Relaxed structures: SrHfO3

Films of SrHfO3 with (001) faces were cut to different thicknesses. Each has the bulk's composition, and bare surfaces. The in-plane lattice was held at the bulk's, and all atoms relaxed.

The (001) surface of SrHfO3 (Pnma), 5.7 Å film, relaxed in r2SCAN:
20
Lattice="5.7978 0 0 0 8.1643 0 0 0 18.3447" pbc="T T F"
O 1.144 4.132 6.805
O 1.144 8.115 6.805
Sr 5.705 2.041 7.196
O 3.083 2.041 7.505
Sr 5.737 6.123 7.56
O 3.08 6.123 7.94
Hf 2.697 0.049 7.952
Hf 2.697 4.033 7.952
O 4.75 0.134 8.646
O 4.75 3.948 8.646
O 1.851 0.134 9.699
O 1.851 3.948 9.699
Hf 5.596 0.049 10.393
Hf 5.596 4.033 10.393
O 0.181 6.123 10.404
O 0.184 2.041 10.84
Sr 2.838 6.123 10.785
Sr 2.806 2.041 11.149
O 4.043 4.132 11.54
O 4.043 8.115 11.54

The (001) surface of SrHfO3 (Pnma), 5.7 Å film, relaxed in PBEsol:
20
Lattice="5.7807 0 0 0 8.1267 0 0 0 18.3447" pbc="T T F"
O 1.124 4.112 6.819
O 1.124 8.078 6.819
Sr 5.68 2.032 7.215
O 3.094 2.032 7.485
Sr 5.719 6.095 7.584
Hf 2.69 0.051 7.948
Hf 2.69 4.013 7.948
O 3.084 6.095 7.933
O 4.739 0.137 8.65
O 4.739 3.927 8.65
O 1.849 0.137 9.694
O 1.849 3.927 9.694
Hf 5.58 0.051 10.396
Hf 5.58 4.013 10.396
O 0.193 6.095 10.412
Sr 2.829 6.095 10.761
O 0.203 2.032 10.859
Sr 2.79 2.032 11.13
O 4.015 4.112 11.525
O 4.015 8.078 11.525

The (001) surface of SrHfO3 (Pnma), 8.6 Å film, relaxed in r2SCAN:
30
Lattice="5.7978 0 0 0 8.1643 0 0 0 21.2137" pbc="T T F"
O 1.037 4.119 6.802
O 1.037 8.127 6.802
O 3.147 2.041 7.349
Sr 5.679 2.041 7.529
Sr 5.673 6.123 7.677
Hf 2.688 0.061 7.781
Hf 2.688 4.021 7.781
O 3.028 6.123 7.802
O 4.594 0.115 8.906
O 4.594 3.967 8.906
O 1.756 0.278 9.495
O 1.756 3.804 9.495
O 0.211 6.123 10.272
Sr 2.781 6.123 10.499
Hf 0 0 10.607
Hf 0 4.082 10.607
Sr 3.017 2.041 10.715
O 5.586 2.041 10.942
O 4.041 4.36 11.719
O 4.041 7.887 11.719
O 1.204 4.197 12.308
O 1.204 8.049 12.308
O 2.77 2.041 13.411
Hf 3.11 4.143 13.433
Hf 3.11 8.103 13.433
Sr 0.125 2.041 13.537
Sr 0.119 6.123 13.685
O 2.651 6.123 13.864
O 4.76 0.037 14.412
O 4.76 4.045 14.412

The (001) surface of SrHfO3 (Pnma), 8.6 Å film, relaxed in PBEsol:
30
Lattice="5.7807 0 0 0 8.1267 0 0 0 21.2137" pbc="T T F"
O 1.014 4.102 6.83
O 1.014 8.088 6.83
O 3.143 2.032 7.335
Sr 5.648 2.032 7.538
Sr 5.646 6.095 7.699
Hf 2.676 0.064 7.792
Hf 2.676 3.999 7.792
O 3.026 6.095 7.81
O 4.58 0.128 8.911
O 4.58 3.935 8.911
O 1.758 0.291 9.508
O 1.758 3.772 9.508
O 0.222 6.095 10.248
Sr 2.757 6.095 10.501
Hf 0 0 10.607
Hf 0 4.063 10.607
Sr 3.023 2.032 10.712
O 5.559 2.032 10.966
O 4.023 4.355 11.706
O 4.023 7.835 11.706
O 1.201 4.192 12.302
O 1.201 7.998 12.302
O 2.755 2.032 13.404
Hf 3.105 4.127 13.422
Hf 3.105 8.063 13.422
Sr 0.135 2.032 13.515
Sr 0.132 6.095 13.676
O 2.637 6.095 13.879
O 4.767 0.039 14.384
O 4.767 4.025 14.384

The (001) surface of SrHfO3 (Pnma), 11.5 Å film, relaxed in r2SCAN:
40
Lattice="5.7978 0 0 0 8.1643 0 0 0 24.0827" pbc="T T F"
O 1.05 4.129 6.8
O 1.05 8.117 6.8
O 3.129 2.041 7.364
Sr 5.691 2.041 7.448
Sr 5.683 6.123 7.654
Hf 2.698 0.044 7.791
Hf 2.698 4.038 7.791
O 3.088 6.123 7.777
O 4.623 0.164 8.886
O 4.623 3.918 8.886
O 1.805 0.222 9.514
O 1.805 3.86 9.514
O 0.182 6.123 10.224
Hf 5.769 4.092 10.561
Sr 2.768 6.123 10.647
Hf 5.769 8.155 10.561
Sr 3.085 2.041 10.662
O 5.738 2.041 10.92
O 4.161 4.345 11.814
O 4.161 7.901 11.814
O 1.262 4.345 12.269
O 1.262 7.901 12.269
O 2.839 2.041 13.163
Sr 0.186 2.041 13.421
Sr 5.667 6.123 13.436
Hf 2.87 4.092 13.522
Hf 2.87 8.155 13.522
O 3.081 6.123 13.859
O 4.704 0.222 14.569
O 4.704 3.86 14.569
O 1.724 0.164 15.197
O 1.724 3.918 15.197
Hf 5.597 0.044 16.292
Hf 5.597 4.038 16.292
O 0.189 6.123 16.306
Sr 2.784 6.123 16.429
Sr 2.792 2.041 16.635
O 0.23 2.041 16.719
O 3.949 4.129 17.283
O 3.949 8.117 17.283

The (001) surface of SrHfO3 (Pnma), 11.5 Å film, relaxed in PBEsol:
40
Lattice="5.7807 0 0 0 8.1267 0 0 0 24.0827" pbc="T T F"
O 1.027 4.11 6.836
O 1.027 8.08 6.836
O 3.129 2.032 7.36
Sr 5.66 2.032 7.47
Sr 5.655 6.095 7.678
Hf 2.686 0.048 7.81
Hf 2.686 4.016 7.81
O 3.084 6.095 7.794
O 4.608 0.177 8.902
O 4.608 3.886 8.902
O 1.811 0.24 9.538
O 1.811 3.824 9.538
O 0.204 6.095 10.196
Hf 5.755 4.076 10.57
Hf 5.755 8.114 10.57
Sr 3.101 2.032 10.66
Sr 2.748 6.095 10.65
O 5.713 2.032 10.951
O 4.149 4.353 11.814
O 4.149 7.837 11.814
O 1.259 4.353 12.269
O 1.259 7.837 12.269
O 2.823 2.032 13.132
Sr 0.211 2.032 13.422
Sr 5.638 6.095 13.433
Hf 2.865 4.076 13.513
Hf 2.865 8.114 13.513
O 3.094 6.095 13.887
O 4.701 0.24 14.545
O 4.701 3.824 14.545
O 1.717 0.177 15.181
O 1.717 3.886 15.181
Hf 5.577 0.048 16.272
Hf 5.577 4.016 16.272
O 0.193 6.095 16.289
Sr 2.765 6.095 16.405
Sr 2.77 2.032 16.613
O 0.238 2.032 16.723
O 3.918 4.11 17.246
O 3.918 8.08 17.246
